Crystal record: Y3PtLi2 (P-3m1)

Y3PtLi2 was built from Y3PtZn2 (P-3m1) by replacing Zn by Li.

How was it computed?
We optimised the atoms and lattice with plane-wave r2SCAN in VASP, keeping the symmetry. We then ran all-electron WC (FLEUR) on the result. For comparison we relaxed it with PBEsol (GPAW) and the machine-learned potential SevenNet-0.

Computing times, on virtual CPUs of a shared Intel Xeon server
Method | k-points | One run
r2SCAN (VASP) | 10×10×7 | not given
r2SCAN (GPAW) | 10×10×7 | 2.1 min on 8 CPUs
PBEsol (GPAW) | 10×10×7 | 2.7 min on 2 CPUs
WC (FLEUR) | 10×10×7 | not given
TASK (VASP) | 10×10×7 | not given
LAK (VASP) | 10×10×7 | not given
SevenNet-0 | n/a | under 1 s on 1 CPU
One run is the wall time to compute the 6-atom cell from scratch, at fixed geometry with those k-points, plus any analysis of its bands, orbitals and charges, which differs between methods.

The density of states is a broadened average over interpolated bands, and can be 20% or more from the value at the Fermi level itself. The k-mesh alone can make changes of about 3% in the density of states, so its trend here is hardly resolved.

Where are the atoms?
The crystal is trigonal (P-3m1). Its primitive cell in POSCAR format:
Y3PtLi2
1.0
5.0099 0 0
-2.5049 4.3387 0
0 0 6.2873
Li Y Pt
2 3 1
Direct
0.3333 0.6667 0.8349
0.6667 0.3333 0.1651
0 0 0
0.3333 0.6667 0.3492
0.6667 0.3333 0.6508
0 0 0.5

What does the calculation predict?
Formation energy (eV/atom): r2SCAN gives −0.450, PBEsol gives −0.381, SevenNet-0 gives −0.357
Volume per atom (Å³): r2SCAN gives 22.78, PBEsol gives 22.00, SevenNet-0 gives 23.24
Bulk modulus (GPa): SevenNet-0 gives 52
Density of states at E_F (states/eV per atom): r2SCAN gives 0.57, PBEsol gives 0.62, WC gives 0.63

It has no band gap in r2SCAN.

What is known of its stability?
At 0 K, SevenNet-0 finds a vibration that is very soft or unstable.